Mg2Zn4Se3Te3 (P3m1)

The starting structure is that of ZnTe (P6_3mc), with 1/2 of the Te replaced by Se and 1/3 of the Zn replaced by Mg in one ordered arrangement.

Method
PBEsol: plane-wave DFT (GPAW), gave the structure
HSE03: hybrid DFT (VASP), at the PBEsol geometry
MACE-MPA-0+D3(BJ): machine-learned potential, relaxed for itself

Computing times, on virtual CPUs of a shared server
Method | k-points | One run
PBEsol (GPAW) | 7×7×1 | 2.5 min on 2 CPUs
r2SCAN (VASP) | 7×7×1 | not given
HSE03 (VASP) | 4×4×1 | not given
MACE-MPA-0+D3(BJ) | n/a | under 1 s on 1 CPU
One run is the wall time to compute the 12-atom cell from scratch, at fixed geometry with those k-points, plus any analysis of its bands, orbitals and charges, which differs between methods.

Spin-orbit coupling is left out of the properties listed below, though the crystal holds Te.

Structure
The crystal is trigonal (P3m1). Its primitive cell in fractional coordinates:
a, b, c = 4.195, 4.195, 20.848 Å; α, β, γ = 90°, 90°, 120°
Mg 0.6667 0.3333 0.0002
Mg 0.3333 0.6667 0.8363
Zn 0.3333 0.6667 0.1798
Zn 0.6667 0.3333 0.3311
Zn 0.3333 0.6667 0.5023
Zn 0.6667 0.3333 0.6536
Se 0.3333 0.6667 0.297
Se 0.3333 0.6667 0.6196
Se 0.3333 0.6667 0.9594
Te 0.6667 0.3333 0.1341
Te 0.6667 0.3333 0.4573
Te 0.6667 0.3333 0.7793

Properties
Method | Band gap (eV) | Formation energy (eV/atom) | Volume per atom (Å³) | Bulk modulus (GPa)
PBEsol | 0.66 | −0.654 | 26.48 | n/a
HSE03 | 1.50 | n/a | n/a | n/a
MACE-MPA-0+D3(BJ) | n/a | −0.664 | 26.84 | 49

In PBEsol the gap is direct; the valence edge is mainly Te p; the conduction edge is mainly Zn s and Se s.

Stability
At 0 K, MACE-MPA-0+D3(BJ) finds no imaginary vibration in a supercell of 48 atoms.